Relaxed structures: InGa3SeS3

One point defect at a time was put into InGa3SeS3: In-on-Ga antisite (site 1 of 3); Se vacancy. The perfect cell has 32 atoms. Its lattice was held, and the atoms relaxed.

InGa3SeS3 (P3m1), relaxed in PBE+D3(BJ) (GPAW):
{"group": "P3m1", "cell": {"a": 3.711, "c": 15.785}, "sites": [["Ga", "1a", 0, 0, 0.8326], ["Ga", "1c", "2/3", "1/3", 0.1735], ["Ga", "1c", "2/3", "1/3", 0.329], ["In", "1a", 0, 0, 0.6673], ["S", "1a", 0, 0, 0.1069], ["S", "1a", 0, 0, 0.3949], ["S", "1c", "2/3", "1/3", 0.5862], ["Se", "1c", "2/3", "1/3", 0.9097]]}

A neutral In-on-Ga antisite (site 1 of 3) in InGa3SeS3 (P3m1), 32-atom cell, relaxed in PBE+D3(BJ) (GPAW):
{"group": "P3m1", "cell": {"a": 7.422, "c": 15.785}, "sites": [["Ga", "1a", 0, 0, 0.1644], ["Ga", "1c", "2/3", "1/3", 0.833], ["Ga", "3d", 0.0022, 0.5011, 0.1734], ["Ga", "3d", 0.0045, 0.5023, 0.3296], ["Ga", "3d", 0.1668, 0.3336, 0.8328], ["In", "1a", 0, 0, 0.3276], ["In", "1c", "2/3", "1/3", 0.668], ["In", "3d", "1/6", 0.3333, 0.6675], ["S", "1a", 0, 0, 0.5863], ["S", "1c", "2/3", "1/3", 0.1085], ["S", "1c", "2/3", "1/3", 0.3926], ["S", "3d", 0.169, 0.338, 0.1033], ["S", "3d", 0.1738, 0.3476, 0.4001], ["S", "3d", 0.5003, 0.0007, 0.5868], ["Se", "1a", 0, 0, 0.9096], ["Se", "3d", 0.5, 0.0001, 0.9098]]}

A neutral Se vacancy in InGa3SeS3 (P3m1), 32-atom cell, relaxed in PBE+D3(BJ) (GPAW):
{"group": "P3m1", "cell": {"a": 7.422, "c": 15.785}, "sites": [["Ga", "1a", 0, 0, 0.1728], ["Ga", "1a", 0, 0, 0.3284], ["Ga", "1c", "2/3", "1/3", 0.8366], ["Ga", "3d", 0.0002, 0.5001, 0.1715], ["Ga", "3d", 0.0003, 0.5001, 0.3274], ["Ga", "3d", 0.15, 0.3, 0.8361], ["In", "1c", "2/3", "1/3", 0.6716], ["In", "3d", 0.1639, 0.3277, 0.668], ["S", "1a", 0, 0, 0.5824], ["S", "1c", "2/3", "1/3", 0.1054], ["S", "1c", "2/3", "1/3", 0.3933], ["S", "3d", 0.1659, 0.3318, 0.1049], ["S", "3d", 0.167, 0.334, 0.3937], ["S", "3d", 0.5006, 0.0013, 0.5891], ["Se", "3d", 0.0037, 0.5019, 0.9094]]}
